Computed properties of Nb4ZrS9Te (P3m1)

This crystal was modelled from Hf4ZrS9Te (P3m1; itself made from HfS2 by substitution) by replacing Hf by Nb.

How was it computed?
Structure relaxed by r2SCAN+D3(BJ) in a DFT program. Relaxed separately: the hybrid HSE06+D3(BJ).

Computing times, on virtual CPUs of a shared AMD EPYC server
Method | k-points | One run
r2SCAN+D3(BJ) | 10×10×1 | 54 s on 1 CPU
HSE03 | 10×10×1 | 1.6 min on 6 CPUs
HSE06+D3(BJ) | 10×10×1 | 65 s on 6 CPUs
One run is the wall time to compute the 15-atom cell from scratch, at fixed geometry with those k-points, plus any analysis of its bands, orbitals and charges, which differs between methods.

The formation energy's elemental references include the S8 molecule. HSE06+D3(BJ): In tests on layered crystals, this functional made a layer's own lattice about 1% too small, and put the layers about 3% too close. HSE06+D3(BJ) tends to make a metal's bands too wide and its moments too large, so a GGA is often nearer to measurement. The density of states is a broadened average over interpolated bands, and can be 20% or more from the value at the Fermi level itself.

What does the calculation predict?
Property | r2SCAN+D3(BJ) | HSE06+D3(BJ)
Formation energy (eV/atom) | −1.273 | −1.241
Volume per atom (Å³) | 20.69 | 19.07
Bulk modulus (GPa) | n/a | 55
Density of states within 0.4 eV of E_F (states/eV per atom) | 0.50 | 0.41

It has no band gap in r2SCAN+D3(BJ), and the states at the Fermi level are mainly Nb d and S p. It has none in HSE03 or HSE06+D3(BJ) either.

What is known of its stability?
At 0 K, r2SCAN+D3(BJ) finds no imaginary vibration at the zone centre.

Where are the atoms?
data_Nb4ZrS9Te
_symmetry_space_group_name_H-M 'P3m1'
_symmetry_Int_Tables_number 156
_cell_length_a 3.464
_cell_length_b 3.464
_cell_length_c 29.867
_cell_angle_alpha 90
_cell_angle_beta 90
_cell_angle_gamma 120
loop_
_atom_site_label
_atom_site_fract_x
_atom_site_fract_y
_atom_site_fract_z
S1 0.6667 0.3333 0.1413
S2 0.3333 0.6667 0.0463
S3 0.6667 0.3333 0.3591
S4 0.6667 0.3333 0.5537
S5 0.3333 0.6667 0.4587
S6 0.6667 0.3333 0.7482
S7 0.3333 0.6667 0.6531
S8 0.6667 0.3333 0.9435
S9 0.3333 0.6667 0.8476
Zr1 0 0 0.9948
Te1 0.3333 0.6667 0.2546
Nb1 0 0 0.189
Nb2 0 0 0.409
Nb3 0 0 0.6034
Nb4 0 0 0.7979